Relaxed structures: Pt2AuIn

In Pt2AuIn, every Au atom was replaced by Co, Ni, Cu or Ag. Each began in the structure of Pt2AuIn, and the atoms and the lattice relaxed within its symmetry.

Pt2AuIn (P4/mmm), relaxed in r2SCAN (our DFT code):
{"group": "P4/mmm", "cell": {"a": 4.13, "c": 3.929}, "sites": [["Au", "1a", 0, 0, 0], ["In", "1c", 0.5, 0.5, 0], ["Pt", "2e", 0, 0.5, 0.5]]}

Pt2AuIn (P4/mmm), relaxed in optB86b-vdW (VASP):
{"group": "P4/mmm", "cell": {"a": 4.137, "c": 3.942}, "sites": [["Au", "1a", 0, 0, 0], ["In", "1c", 0.5, 0.5, 0], ["Pt", "2e", 0, 0.5, 0.5]]}

Pt2AuIn (P4/mmm), relaxed in MS1 (VASP):
{"group": "P4/mmm", "cell": {"a": 4.076, "c": 3.925}, "sites": [["Au", "1a", 0, 0, 0], ["In", "1c", 0.5, 0.5, 0], ["Pt", "2e", 0, 0.5, 0.5]]}

Pt2CoIn (P4/mmm), spin-polarized, relaxed in PBEsol (our DFT code):
{"group": "P4/mmm", "cell": {"a": 3.931, "c": 3.881}, "sites": [["Co", "1a", 0, 0, 0], ["In", "1c", 0.5, 0.5, 0], ["Pt", "2e", 0, 0.5, 0.5]]}

Pt2CoIn (P4/mmm), spin-polarized, relaxed in MS1 (VASP):
{"group": "P4/mmm", "cell": {"a": 4.002, "c": 3.815}, "sites": [["Co", "1a", 0, 0, 0], ["In", "1c", 0.5, 0.5, 0], ["Pt", "2e", 0, 0.5, 0.5]]}

Pt2CoIn (P4/mmm), spin-polarized, relaxed in HSE06 (our DFT code):
{"group": "P4/mmm", "cell": {"a": 4.073, "c": 3.783}, "sites": [["Co", "1a", 0, 0, 0], ["In", "1c", 0.5, 0.5, 0], ["Pt", "2e", 0, 0.5, 0.5]]}

Pt2NiIn (P4/mmm), spin-polarized, relaxed in PBEsol (our DFT code):
{"group": "P4/mmm", "cell": {"a": 3.929, "c": 3.86}, "sites": [["In", "1c", 0.5, 0.5, 0], ["Ni", "1a", 0, 0, 0], ["Pt", "2e", 0, 0.5, 0.5]]}

Pt2NiIn (P4/mmm), spin-polarized, relaxed in MS1 (VASP):
{"group": "P4/mmm", "cell": {"a": 3.936, "c": 3.843}, "sites": [["In", "1c", 0.5, 0.5, 0], ["Ni", "1a", 0, 0, 0], ["Pt", "2e", 0, 0.5, 0.5]]}

Pt2NiIn (P4/mmm), spin-polarized, relaxed in HSE06 (our DFT code):
{"group": "P4/mmm", "cell": {"a": 4.014, "c": 3.811}, "sites": [["In", "1c", 0.5, 0.5, 0], ["Ni", "1a", 0, 0, 0], ["Pt", "2e", 0, 0.5, 0.5]]}

Pt2CuIn (P4/mmm), relaxed in MS1 (VASP):
{"group": "P4/mmm", "cell": {"a": 3.985, "c": 3.796}, "sites": [["Cu", "1a", 0, 0, 0], ["In", "1c", 0.5, 0.5, 0], ["Pt", "2e", 0, 0.5, 0.5]]}

Pt2CuIn (P4/mmm), relaxed in HSE06 (our DFT code):
{"group": "P4/mmm", "cell": {"a": 4.049, "c": 3.771}, "sites": [["Cu", "1a", 0, 0, 0], ["In", "1c", 0.5, 0.5, 0], ["Pt", "2e", 0, 0.5, 0.5]]}

Pt2AgIn (P4/mmm), relaxed in r2SCAN (our DFT code):
{"group": "P4/mmm", "cell": {"a": 4.141, "c": 3.889}, "sites": [["Ag", "1a", 0, 0, 0], ["In", "1c", 0.5, 0.5, 0], ["Pt", "2e", 0, 0.5, 0.5]]}

Pt2AgIn (P4/mmm), relaxed in optB86b-vdW (VASP):
{"group": "P4/mmm", "cell": {"a": 4.143, "c": 3.903}, "sites": [["Ag", "1a", 0, 0, 0], ["In", "1c", 0.5, 0.5, 0], ["Pt", "2e", 0, 0.5, 0.5]]}

Pt2AgIn (P4/mmm), relaxed in MS1 (VASP):
{"group": "P4/mmm", "cell": {"a": 4.081, "c": 3.913}, "sites": [["Ag", "1a", 0, 0, 0], ["In", "1c", 0.5, 0.5, 0], ["Pt", "2e", 0, 0.5, 0.5]]}

Pt2AgIn (P4/mmm), relaxed in HSE06 (our DFT code):
{"group": "P4/mmm", "cell": {"a": 4.144, "c": 3.879}, "sites": [["Ag", "1a", 0, 0, 0], ["In", "1c", 0.5, 0.5, 0], ["Pt", "2e", 0, 0.5, 0.5]]}

Pt2AgIn (P4/mmm), relaxed in LDA (SIESTA):
{"group": "P4/mmm", "cell": {"a": 4.093, "c": 3.824}, "sites": [["Ag", "1a", 0, 0, 0], ["In", "1c", 0.5, 0.5, 0], ["Pt", "2e", 0, 0.5, 0.5]]}

Pt2CoIn (P4/mmm), held on the lattice of Pt2AuIn, spin-polarized, relaxed in r2SCAN (our DFT code):
{"group": "P4/mmm", "cell": {"a": 4.13, "c": 3.929}, "sites": [["Co", "1a", 0, 0, 0], ["In", "1c", 0.5, 0.5, 0], ["Pt", "2e", 0, 0.5, 0.5]]}

Pt2CoIn (P4/mmm), held on the lattice of Pt2AuIn, spin-polarized, relaxed in PBEsol (our DFT code):
{"group": "P4/mmm", "cell": {"a": 4.098, "c": 3.917}, "sites": [["Co", "1a", 0, 0, 0], ["In", "1c", 0.5, 0.5, 0], ["Pt", "2e", 0, 0.5, 0.5]]}

Pt2CoIn (P4/mmm), held on the lattice of Pt2AuIn, spin-polarized, relaxed in MS1 (VASP):
{"group": "P4/mmm", "cell": {"a": 4.076, "c": 3.926}, "sites": [["Co", "1a", 0, 0, 0], ["In", "1c", 0.5, 0.5, 0], ["Pt", "2e", 0, 0.5, 0.5]]}

Pt2CoIn (P4/mmm), held on the lattice of Pt2AuIn, spin-polarized, relaxed in HSE06 (our DFT code):
{"group": "P4/mmm", "cell": {"a": 4.132, "c": 3.911}, "sites": [["Co", "1a", 0, 0, 0], ["In", "1c", 0.5, 0.5, 0], ["Pt", "2e", 0, 0.5, 0.5]]}
